Orthorhombic Ho8Nd4Co5Bi from first principles

The starting structure is that of Ho12Co5Bi (Immm), with the Ho on one of its sites replaced by Nd.

Method
VASP relaxed the atoms and the lattice in PBE, with PBE PAW potentials (Co, Nd_3, Ho_3, Bi), a 520 eV cutoff, Gaussian smearing of 0.1 eV and 4×4×4 k-points along the computed cell's own vectors. The spins are collinear and spin–orbit coupling is left out, so no moment has an orbital part. An atom's moment is the part within a sphere round it, so the atoms' moments needn't add up to the cell's.

Computing times, on virtual CPUs of a shared Intel Xeon server
Method | k-points | Work | Runs | Total CPU time
PBE (VASP) | 4×4×4 | 1 cell of 18 atoms, relaxed | 5 | 8.7 h
A total includes any relaxation, mostly from another method's geometry, and further runs for band edges, spin states, other properties or references, whose cells and meshes can differ.

The 4f electrons of Nd are frozen in the core, as in Nd³⁺, so no computed moment includes theirs. By Hund's rules the free ion has 3.27 μB, from spin and orbit together, and a crystal's field can lower that. The 4f electrons of Ho are frozen in the core, as in Ho³⁺, so no computed moment includes theirs. By Hund's rules the free ion has 10 μB, from spin and orbit together, and a crystal's field can lower that. The PBE formation energy is against the pure elements, each relaxed by the same method, and has no fitted corrections. In a test on known compounds, such values lay typically 0.05 eV per atom from measured enthalpies, and over 0.18 in one case of ten. It doesn't show whether the crystal is stable against other compounds.

Structure
The crystal is orthorhombic, Immm (No. 71), with a = 9.525 Å, b = 9.526 Å, c = 10.023 Å. These and the sites are of the conventional cell, and the computed one has 18 atoms.

Element | Site | Position | Spin moment in PBE, without the 4f electrons of Nd and Ho (μB)
Co | 4h | 0, 0.1246, 1/2 | 0.02
Co | 4i | 0, 0, 0.1089 | 0.00
Co | 2b | 1/2, 0, 0 | 0.03
Nd | 8m | 0.1950, 0, 0.3095 | 0.00
Ho | 8n | 0.2067, 0.1837, 0 | 0.00
Ho | 8l | 0, 0.3076, 0.3014 | 0.00
Bi | 2d | 0, 1/2, 0 | 0.00

Results
Property | Method and value
Net spin moment of the 18-atom cell, without the 4f electrons of Nd and Ho | PBE gives 0.03 μB
Formation energy | PBE gives −0.237 eV/atom
Volume | PBE gives 25.26 Å³ per atom

In PBE the state given has no atom with a moment of 0.1 μB or more, and no gap or one of under 0.1 eV. Its spins started with sizes of 2.5 μB on Co. The crystal was first relaxed from a start with parallel spins, and two other patterns of signs were then tried at that geometry. Both ended with much the same moments as the first. An order that wasn't tried may lie lower. The relaxation kept the symmetry of the atoms and their starting spins. Any distortions of under 0.02 Å were then averaged out.